Relaxed structures: Al8Si

In Al8Si, one Al atom in 64 (next to 10 Al and 2 Si) was replaced by Cd or Tl. All runs used one cell of 72 atoms, in which the atoms and the lattice relaxed.

Al8Si (I4/mmm), relaxed in r2SCAN:
{"group": "I4/mmm", "cell": {"a": 8.445, "c": 3.949}, "sites": [["Al", "8h", 0.1658, 0.1658, 0.5], ["Al", "8i", 0, 0.3328, 0], ["Si", "2a", 0, 0, 0]]}

Al8Si (I4/mmm), relaxed in PBEsol:
{"group": "I4/mmm", "cell": {"a": 8.489, "c": 3.97}, "sites": [["Al", "8h", 0.1655, 0.1655, 0.5], ["Al", "8i", 0, 0.3325, 0], ["Si", "2a", 0, 0, 0]]}

Al8Si (I4/mmm), relaxed in HSE06:
{"group": "I4/mmm", "cell": {"a": 8.494, "c": 3.989}, "sites": [["Al", "8h", 0.1657, 0.1657, 0.5], ["Al", "8i", 0, 0.3326, 0], ["Si", "2a", 0, 0, 0]]}

Al8Si (I4/mmm), relaxed in HSEsol:
{"group": "I4/mmm", "cell": {"a": 8.452, "c": 3.972}, "sites": [["Al", "8h", 0.1657, 0.1657, 0.5], ["Al", "8i", 0, 0.3325, 0], ["Si", "2a", 0, 0, 0]]}

Cd substituting for Al (next to 10 Al and 2 Si) in Al8Si (I4/mmm), 1 in 64, relaxed in r2SCAN:
{"group": "Imm2", "cell": {"a": 11.976, "b": 15.808, "c": 11.985}, "sites": [["Al", "2a", 0, 0, 0.3338], ["Al", "2b", 0, 0.5, 0.3339], ["Al", "2b", 0, 0.5, 0.6666], ["Al", "4c", 0.1641, 0.5, 0.5011], ["Al", "4c", 0.1653, 0.5, 0.8328], ["Al", "4c", 0.1662, 0.5, 0.1666], ["Al", "4c", 0.1671, 0, 0.1664], ["Al", "4c", 0.1683, 0, 0.4978], ["Al", "4c", 0.1702, 0, 0.8378], ["Al", "4d", 0, 0.1246, 0.1654], ["Al", "4d", 0, 0.1282, 0.839], ["Al", "4d", 0, 0.25, 0.6659], ["Al", "4d", 0, 0.2508, 0.3327], ["Al", "4d", 0, 0.3747, 0.8338], ["Al", "4d", 0, 0.3757, 0.1656], ["Al", "8e", 0.1651, 0.375, 0.9995], ["Al", "8e", 0.1652, 0.2494, 0.1661], ["Al", "8e", 0.1654, 0.3748, 0.3339], ["Al", "8e", 0.1659, 0.3749, 0.6664], ["Al", "8e", 0.166, 0.2505, 0.4997], ["Al", "8e", 0.1669, 0.1249, 0.3326], ["Al", "8e", 0.1669, 0.1252, 0.0008], ["Al", "8e", 0.1674, 0.2506, 0.8338], ["Al", "8e", 0.1699, 0.1273, 0.6665], ["Cd", "2a", 0, 0, 0.6697], ["Si", "2a", 0, 0, 0.0025], ["Si", "2b", 0, 0.5, 0.9996], ["Si", "4d", 0, 0.1302, 0.4922], ["Si", "4d", 0, 0.251, 0.001], ["Si", "4d", 0, 0.3751, 0.5002]]}

Cd substituting for Al (next to 10 Al and 2 Si) in Al8Si (I4/mmm), 1 in 64, relaxed in PBEsol:
{"group": "Imm2", "cell": {"a": 12.043, "b": 15.888, "c": 12.04}, "sites": [["Al", "2a", 0, 0, 0.3341], ["Al", "2b", 0, 0.5, 0.3343], ["Al", "2b", 0, 0.5, 0.6663], ["Al", "4c", 0.1636, 0.5, 0.5011], ["Al", "4c", 0.1652, 0.5, 0.8332], ["Al", "4c", 0.1664, 0.5, 0.1664], ["Al", "4c", 0.167, 0, 0.498], ["Al", "4c", 0.1671, 0, 0.1664], ["Al", "4c", 0.1697, 0, 0.8378], ["Al", "4d", 0, 0.1246, 0.165], ["Al", "4d", 0, 0.1279, 0.8393], ["Al", "4d", 0, 0.2497, 0.6654], ["Al", "4d", 0, 0.2509, 0.3331], ["Al", "4d", 0, 0.3745, 0.8342], ["Al", "4d", 0, 0.3758, 0.1651], ["Al", "8e", 0.165, 0.3751, 0.9995], ["Al", "8e", 0.1651, 0.2495, 0.166], ["Al", "8e", 0.1654, 0.3749, 0.334], ["Al", "8e", 0.1656, 0.2504, 0.4996], ["Al", "8e", 0.1656, 0.3748, 0.6663], ["Al", "8e", 0.1667, 0.1252, 0.0008], ["Al", "8e", 0.1668, 0.125, 0.3327], ["Al", "8e", 0.1672, 0.2505, 0.8339], ["Al", "8e", 0.1692, 0.1271, 0.6662], ["Cd", "2a", 0, 0, 0.6696], ["Si", "2a", 0, 0, 0.0026], ["Si", "2b", 0, 0.5, 0.9995], ["Si", "4d", 0, 0.1297, 0.4925], ["Si", "4d", 0, 0.2511, 0.0011], ["Si", "4d", 0, 0.3747, 0.5001]]}

Cd substituting for Al (next to 10 Al and 2 Si) in Al8Si (I4/mmm), 1 in 64, relaxed in HSE06:
{"group": "Imm2", "cell": {"a": 12.072, "b": 15.922, "c": 12.068}, "sites": [["Al", "2a", 0, 0, 0.3339], ["Al", "2b", 0, 0.5, 0.3341], ["Al", "2b", 0, 0.5, 0.6667], ["Al", "4c", 0.1637, 0.5, 0.5012], ["Al", "4c", 0.165, 0.5, 0.833], ["Al", "4c", 0.1661, 0.5, 0.1667], ["Al", "4c", 0.1673, 0, 0.1666], ["Al", "4c", 0.1683, 0, 0.4977], ["Al", "4c", 0.1701, 0, 0.8381], ["Al", "4d", 0, 0.1245, 0.1652], ["Al", "4d", 0, 0.1282, 0.8397], ["Al", "4d", 0, 0.2496, 0.6657], ["Al", "4d", 0, 0.2512, 0.3326], ["Al", "4d", 0, 0.3744, 0.8339], ["Al", "4d", 0, 0.376, 0.1653], ["Al", "8e", 0.1649, 0.375, 0.9994], ["Al", "8e", 0.1649, 0.2493, 0.1661], ["Al", "8e", 0.1652, 0.3748, 0.3339], ["Al", "8e", 0.1657, 0.3748, 0.6663], ["Al", "8e", 0.1658, 0.2505, 0.4997], ["Al", "8e", 0.1668, 0.1249, 0.3324], ["Al", "8e", 0.167, 0.1252, 0.0008], ["Al", "8e", 0.1676, 0.2507, 0.8339], ["Al", "8e", 0.1703, 0.1275, 0.6664], ["Cd", "2a", 0, 0, 0.6687], ["Si", "2a", 0, 0, 0.0041], ["Si", "2b", 0, 0.5, 0.9995], ["Si", "4d", 0, 0.1307, 0.4909], ["Si", "4d", 0, 0.2512, 0.0014], ["Si", "4d", 0, 0.3749, 0.5002]]}

Cd substituting for Al (next to 10 Al and 2 Si) in Al8Si (I4/mmm), 1 in 64, relaxed in HSEsol:
{"group": "Imm2", "cell": {"a": 12.01, "b": 15.846, "c": 12.009}, "sites": [["Al", "2a", 0, 0, 0.3339], ["Al", "2b", 0, 0.5, 0.3341], ["Al", "2b", 0, 0.5, 0.6665], ["Al", "4c", 0.1638, 0.5, 0.5011], ["Al", "4c", 0.1652, 0.5, 0.833], ["Al", "4c", 0.1662, 0.5, 0.1666], ["Al", "4c", 0.1672, 0, 0.1665], ["Al", "4c", 0.1677, 0, 0.4979], ["Al", "4c", 0.1698, 0, 0.8379], ["Al", "4d", 0, 0.1246, 0.1653], ["Al", "4d", 0, 0.1281, 0.8393], ["Al", "4d", 0, 0.2499, 0.6657], ["Al", "4d", 0, 0.251, 0.3328], ["Al", "4d", 0, 0.3746, 0.834], ["Al", "4d", 0, 0.3759, 0.1653], ["Al", "8e", 0.165, 0.3751, 0.9995], ["Al", "8e", 0.1651, 0.2494, 0.1661], ["Al", "8e", 0.1654, 0.3749, 0.3339], ["Al", "8e", 0.1657, 0.3748, 0.6663], ["Al", "8e", 0.1658, 0.2505, 0.4997], ["Al", "8e", 0.1668, 0.1249, 0.3325], ["Al", "8e", 0.1669, 0.1252, 0.0008], ["Al", "8e", 0.1674, 0.2506, 0.8339], ["Al", "8e", 0.1697, 0.1273, 0.6663], ["Cd", "2a", 0, 0, 0.6692], ["Si", "2a", 0, 0, 0.0038], ["Si", "2b", 0, 0.5, 0.9996], ["Si", "4d", 0, 0.1303, 0.4918], ["Si", "4d", 0, 0.2512, 0.0013], ["Si", "4d", 0, 0.3749, 0.5001]]}

Tl substituting for Al (next to 10 Al and 2 Si) in Al8Si (I4/mmm), 1 in 64, relaxed in r2SCAN:
{"group": "Imm2", "cell": {"a": 11.978, "b": 15.904, "c": 11.981}, "sites": [["Al", "2a", 0, 0, 0.3344], ["Al", "2b", 0, 0.5, 0.3336], ["Al", "2b", 0, 0.5, 0.6671], ["Al", "4c", 0.1633, 0.5, 0.5018], ["Al", "4c", 0.1645, 0.5, 0.8328], ["Al", "4c", 0.1667, 0.5, 0.1667], ["Al", "4c", 0.1673, 0, 0.1667], ["Al", "4c", 0.1709, 0, 0.496], ["Al", "4c", 0.1724, 0, 0.841], ["Al", "4d", 0, 0.124, 0.1651], ["Al", "4d", 0, 0.1304, 0.8416], ["Al", "4d", 0, 0.2495, 0.6657], ["Al", "4d", 0, 0.252, 0.3314], ["Al", "4d", 0, 0.3743, 0.8339], ["Al", "4d", 0, 0.3765, 0.1652], ["Al", "8e", 0.1642, 0.249, 0.166], ["Al", "8e", 0.1648, 0.3748, 0.3343], ["Al", "8e", 0.165, 0.3749, 0.9992], ["Al", "8e", 0.1654, 0.3747, 0.6665], ["Al", "8e", 0.1663, 0.2511, 0.4996], ["Al", "8e", 0.167, 0.125, 0.3321], ["Al", "8e", 0.1674, 0.1252, 0.0014], ["Al", "8e", 0.1681, 0.2509, 0.8341], ["Al", "8e", 0.1726, 0.1292, 0.6669], ["Si", "2a", 0, 0, 0.0016], ["Si", "2b", 0, 0.5, 0.9997], ["Si", "4d", 0, 0.1352, 0.4871], ["Si", "4d", 0, 0.2517, 0.0017], ["Si", "4d", 0, 0.3759, 0.5003], ["Tl", "2a", 0, 0, 0.6688]]}

Tl substituting for Al (next to 10 Al and 2 Si) in Al8Si (I4/mmm), 1 in 64, relaxed in PBEsol:
{"group": "Imm2", "cell": {"a": 12.054, "b": 15.94, "c": 12.057}, "sites": [["Al", "2a", 0, 0, 0.3349], ["Al", "2b", 0, 0.5, 0.3341], ["Al", "2b", 0, 0.5, 0.6668], ["Al", "4c", 0.1629, 0.5, 0.5018], ["Al", "4c", 0.1643, 0.5, 0.8328], ["Al", "4c", 0.167, 0.5, 0.1666], ["Al", "4c", 0.1672, 0, 0.1667], ["Al", "4c", 0.1703, 0, 0.4959], ["Al", "4c", 0.1719, 0, 0.8409], ["Al", "4d", 0, 0.1238, 0.1649], ["Al", "4d", 0, 0.1299, 0.8421], ["Al", "4d", 0, 0.2489, 0.6654], ["Al", "4d", 0, 0.2519, 0.3316], ["Al", "4d", 0, 0.3741, 0.834], ["Al", "4d", 0, 0.3767, 0.165], ["Al", "8e", 0.164, 0.249, 0.166], ["Al", "8e", 0.1645, 0.3749, 0.9992], ["Al", "8e", 0.1647, 0.3748, 0.3345], ["Al", "8e", 0.1652, 0.3745, 0.6663], ["Al", "8e", 0.1659, 0.2508, 0.4996], ["Al", "8e", 0.167, 0.1249, 0.3321], ["Al", "8e", 0.1673, 0.1252, 0.0015], ["Al", "8e", 0.1679, 0.2507, 0.8343], ["Al", "8e", 0.1725, 0.129, 0.6667], ["Si", "2a", 0, 0, 0.0018], ["Si", "2b", 0, 0.5, 0.9996], ["Si", "4d", 0, 0.134, 0.4871], ["Si", "4d", 0, 0.2516, 0.0019], ["Si", "4d", 0, 0.3751, 0.5004], ["Tl", "2a", 0, 0, 0.6677]]}

Tl substituting for Al (next to 10 Al and 2 Si) in Al8Si (I4/mmm), 1 in 64, relaxed in HSE06:
{"group": "Imm2", "cell": {"a": 12.065, "b": 16.016, "c": 12.069}, "sites": [["Al", "2a", 0, 0, 0.3351], ["Al", "2b", 0, 0.5, 0.3336], ["Al", "2b", 0, 0.5, 0.6672], ["Al", "4c", 0.1631, 0.5, 0.5017], ["Al", "4c", 0.164, 0.5, 0.8328], ["Al", "4c", 0.167, 0.5, 0.1669], ["Al", "4c", 0.1673, 0, 0.167], ["Al", "4c", 0.1714, 0, 0.4959], ["Al", "4c", 0.1717, 0, 0.8412], ["Al", "4d", 0, 0.1238, 0.1652], ["Al", "4d", 0, 0.1301, 0.8418], ["Al", "4d", 0, 0.2493, 0.6656], ["Al", "4d", 0, 0.2527, 0.3311], ["Al", "4d", 0, 0.3741, 0.8341], ["Al", "4d", 0, 0.3769, 0.1649], ["Al", "8e", 0.1639, 0.2489, 0.166], ["Al", "8e", 0.1648, 0.3749, 0.3343], ["Al", "8e", 0.1648, 0.3749, 0.9993], ["Al", "8e", 0.1652, 0.3746, 0.6665], ["Al", "8e", 0.166, 0.2513, 0.4997], ["Al", "8e", 0.1668, 0.1249, 0.3321], ["Al", "8e", 0.1674, 0.1251, 0.0014], ["Al", "8e", 0.1683, 0.251, 0.8342], ["Al", "8e", 0.1728, 0.1294, 0.6669], ["Si", "2a", 0, 0, 0.0034], ["Si", "2b", 0, 0.5, 0.9997], ["Si", "4d", 0, 0.1363, 0.486], ["Si", "4d", 0, 0.2517, 0.0017], ["Si", "4d", 0, 0.376, 0.5005], ["Tl", "2a", 0, 0, 0.6664]]}

Tl substituting for Al (next to 10 Al and 2 Si) in Al8Si (I4/mmm), 1 in 64, relaxed in HSEsol:
{"group": "Imm2", "cell": {"a": 12.004, "b": 15.943, "c": 12.005}, "sites": [["Al", "2a", 0, 0, 0.3349], ["Al", "2b", 0, 0.5, 0.3336], ["Al", "2b", 0, 0.5, 0.6671], ["Al", "4c", 0.1632, 0.5, 0.5017], ["Al", "4c", 0.1643, 0.5, 0.8329], ["Al", "4c", 0.167, 0.5, 0.1668], ["Al", "4c", 0.1672, 0, 0.1669], ["Al", "4c", 0.1705, 0, 0.4962], ["Al", "4c", 0.1717, 0, 0.8409], ["Al", "4d", 0, 0.124, 0.1652], ["Al", "4d", 0, 0.13, 0.8415], ["Al", "4d", 0, 0.2496, 0.6656], ["Al", "4d", 0, 0.2525, 0.3314], ["Al", "4d", 0, 0.3743, 0.8341], ["Al", "4d", 0, 0.3768, 0.1649], ["Al", "8e", 0.164, 0.249, 0.166], ["Al", "8e", 0.1649, 0.3749, 0.3342], ["Al", "8e", 0.165, 0.3749, 0.9993], ["Al", "8e", 0.1654, 0.3747, 0.6665], ["Al", "8e", 0.1661, 0.2514, 0.4996], ["Al", "8e", 0.1668, 0.125, 0.3322], ["Al", "8e", 0.1672, 0.1251, 0.0013], ["Al", "8e", 0.1681, 0.2509, 0.8342], ["Al", "8e", 0.1722, 0.1292, 0.6666], ["Si", "2a", 0, 0, 0.0029], ["Si", "2b", 0, 0.5, 0.9998], ["Si", "4d", 0, 0.1358, 0.4871], ["Si", "4d", 0, 0.2517, 0.0016], ["Si", "4d", 0, 0.3759, 0.5004], ["Tl", "2a", 0, 0, 0.6675]]}
